Relaxed structures: RuPdP

In RuPdP, every P atom was replaced by As or Sb. Each began in the structure of RuPdP, and the atoms and the lattice relaxed within its symmetry.

RuPdP (F-43m), relaxed in PBEsol (our DFT code):
{"group": "F-43m", "cell": {"a": 5.53}, "sites": [["P", "4c", 0.25, 0.25, 0.25], ["Pd", "4b", 0, 0, 0.5], ["Ru", "4a", 0, 0, 0]]}

RuPdP (F-43m), relaxed in AM05 (VASP):
{"group": "F-43m", "cell": {"a": 5.519}, "sites": [["P", "4c", 0.25, 0.25, 0.25], ["Pd", "4b", 0, 0, 0.5], ["Ru", "4a", 0, 0, 0]]}

RuPdP (F-43m), relaxed in MS1 (VASP):
{"group": "F-43m", "cell": {"a": 5.537}, "sites": [["P", "4c", 0.25, 0.25, 0.25], ["Pd", "4b", 0, 0, 0.5], ["Ru", "4a", 0, 0, 0]]}

RuPdP (F-43m), relaxed in r2SCAN+rVV10 (VASP):
{"group": "F-43m", "cell": {"a": 5.549}, "sites": [["P", "4c", 0.25, 0.25, 0.25], ["Pd", "4b", 0, 0, 0.5], ["Ru", "4a", 0, 0, 0]]}

RuPdP (F-43m), relaxed in HSE06 (our DFT code):
{"group": "F-43m", "cell": {"a": 5.524}, "sites": [["P", "4c", 0.25, 0.25, 0.25], ["Pd", "4b", 0, 0, 0.5], ["Ru", "4a", 0, 0, 0]]}

RuPdAs (F-43m), relaxed in PBEsol (our DFT code):
{"group": "F-43m", "cell": {"a": 5.713}, "sites": [["As", "4c", 0.25, 0.25, 0.25], ["Pd", "4b", 0, 0, 0.5], ["Ru", "4a", 0, 0, 0]]}

RuPdAs (F-43m), relaxed in AM05 (VASP):
{"group": "F-43m", "cell": {"a": 5.706}, "sites": [["As", "4c", 0.25, 0.25, 0.25], ["Pd", "4b", 0, 0, 0.5], ["Ru", "4a", 0, 0, 0]]}

RuPdAs (F-43m), relaxed in MS1 (VASP):
{"group": "F-43m", "cell": {"a": 5.716}, "sites": [["As", "4c", 0.25, 0.25, 0.25], ["Pd", "4b", 0, 0, 0.5], ["Ru", "4a", 0, 0, 0]]}

RuPdAs (F-43m), relaxed in r2SCAN+rVV10 (VASP):
{"group": "F-43m", "cell": {"a": 5.736}, "sites": [["As", "4c", 0.25, 0.25, 0.25], ["Pd", "4b", 0, 0, 0.5], ["Ru", "4a", 0, 0, 0]]}

RuPdAs (F-43m), relaxed in HSE06 (our DFT code):
{"group": "F-43m", "cell": {"a": 5.709}, "sites": [["As", "4c", 0.25, 0.25, 0.25], ["Pd", "4b", 0, 0, 0.5], ["Ru", "4a", 0, 0, 0]]}

RuPdSb (F-43m), relaxed in PBEsol (our DFT code):
{"group": "F-43m", "cell": {"a": 6.019}, "sites": [["Pd", "4b", 0, 0, 0.5], ["Ru", "4a", 0, 0, 0], ["Sb", "4c", 0.25, 0.25, 0.25]]}

RuPdSb (F-43m), relaxed in AM05 (VASP):
{"group": "F-43m", "cell": {"a": 6.01}, "sites": [["Pd", "4b", 0, 0, 0.5], ["Ru", "4a", 0, 0, 0], ["Sb", "4c", 0.25, 0.25, 0.25]]}

RuPdSb (F-43m), relaxed in MS1 (VASP):
{"group": "F-43m", "cell": {"a": 6.025}, "sites": [["Pd", "4b", 0, 0, 0.5], ["Ru", "4a", 0, 0, 0], ["Sb", "4c", 0.25, 0.25, 0.25]]}

RuPdSb (F-43m), relaxed in r2SCAN+rVV10 (VASP):
{"group": "F-43m", "cell": {"a": 6.039}, "sites": [["Pd", "4b", 0, 0, 0.5], ["Ru", "4a", 0, 0, 0], ["Sb", "4c", 0.25, 0.25, 0.25]]}

RuPdSb (F-43m), relaxed in HSE06 (our DFT code):
{"group": "F-43m", "cell": {"a": 6.018}, "sites": [["Pd", "4b", 0, 0, 0.5], ["Ru", "4a", 0, 0, 0], ["Sb", "4c", 0.25, 0.25, 0.25]]}

RuPdAs (F-43m), held on the lattice of RuPdP, relaxed in r2SCAN (our DFT code):
{"group": "F-43m", "cell": {"a": 5.558}, "sites": [["As", "4c", 0.25, 0.25, 0.25], ["Pd", "4b", 0, 0, 0.5], ["Ru", "4a", 0, 0, 0]]}

RuPdAs (F-43m), held on the lattice of RuPdP, relaxed in PBEsol (our DFT code):
{"group": "F-43m", "cell": {"a": 5.53}, "sites": [["As", "4c", 0.25, 0.25, 0.25], ["Pd", "4b", 0, 0, 0.5], ["Ru", "4a", 0, 0, 0]]}

RuPdAs (F-43m), held on the lattice of RuPdP, relaxed in AM05 (VASP):
{"group": "F-43m", "cell": {"a": 5.519}, "sites": [["As", "4c", 0.25, 0.25, 0.25], ["Pd", "4b", 0, 0, 0.5], ["Ru", "4a", 0, 0, 0]]}

RuPdAs (F-43m), held on the lattice of RuPdP, relaxed in MS1 (VASP):
{"group": "F-43m", "cell": {"a": 5.537}, "sites": [["As", "4c", 0.25, 0.25, 0.25], ["Pd", "4b", 0, 0, 0.5], ["Ru", "4a", 0, 0, 0]]}

RuPdAs (F-43m), held on the lattice of RuPdP, relaxed in r2SCAN+rVV10 (VASP):
{"group": "F-43m", "cell": {"a": 5.549}, "sites": [["As", "4c", 0.25, 0.25, 0.25], ["Pd", "4b", 0, 0, 0.5], ["Ru", "4a", 0, 0, 0]]}

RuPdAs (F-43m), held on the lattice of RuPdP, relaxed in HSE06 (our DFT code):
{"group": "F-43m", "cell": {"a": 5.524}, "sites": [["As", "4c", 0.25, 0.25, 0.25], ["Pd", "4b", 0, 0, 0.5], ["Ru", "4a", 0, 0, 0]]}
